Relaxed structures: Hf2Ta3C5

In Hf2Ta3C5, every Ta atom was replaced by Zr or Nb. Each began in the structure of Hf2Ta3C5, and the atoms and the lattice relaxed within its symmetry.

Hf2Zr3C5 (R-3m), relaxed in r2SCAN (VASP):
{"group": "R-3m", "cell": {"a": 3.31, "c": 40.54}, "sites": [["C", "3b", 0, 0, 0.5], ["C", "6c", 0, 0, 0.0992], ["C", "6c", 0, 0, 0.2995], ["Hf", "6c", 0, 0, 0.3998], ["Zr", "3a", 0, 0, 0], ["Zr", "6c", 0, 0, 0.2003]]}

Hf2Nb3C5 (R-3m), relaxed in PBEsol (VASP) (doubtful: two programs disagree under PBEsol):
{"group": "R-3m", "cell": {"a": 3.184, "c": 39.114}, "sites": [["C", "3b", 0, 0, 0.5], ["C", "6c", 0, 0, 0.1016], ["C", "6c", 0, 0, 0.3006], ["Hf", "6c", 0, 0, 0.4003], ["Nb", "3a", 0, 0, 0], ["Nb", "6c", 0, 0, 0.1987]]}

Hf2Zr3C5 (R-3m), held on the lattice of Hf2Ta3C5, relaxed in r2SCAN (VASP):
{"group": "R-3m", "cell": {"a": 3.199, "c": 39.273}, "sites": [["C", "3b", 0, 0, 0.5], ["C", "6c", 0, 0, 0.0992], ["C", "6c", 0, 0, 0.2995], ["Hf", "6c", 0, 0, 0.3998], ["Zr", "3a", 0, 0, 0], ["Zr", "6c", 0, 0, 0.2003]]}

Hf2Zr3C5 (R-3m), held on the lattice of Hf2Ta3C5, relaxed in PBEsol (VASP):
{"group": "R-3m", "cell": {"a": 3.18, "c": 39.071}, "sites": [["C", "3b", 0, 0, 0.5], ["C", "6c", 0, 0, 0.0993], ["C", "6c", 0, 0, 0.2996], ["Hf", "6c", 0, 0, 0.3999], ["Zr", "3a", 0, 0, 0], ["Zr", "6c", 0, 0, 0.2003]]}
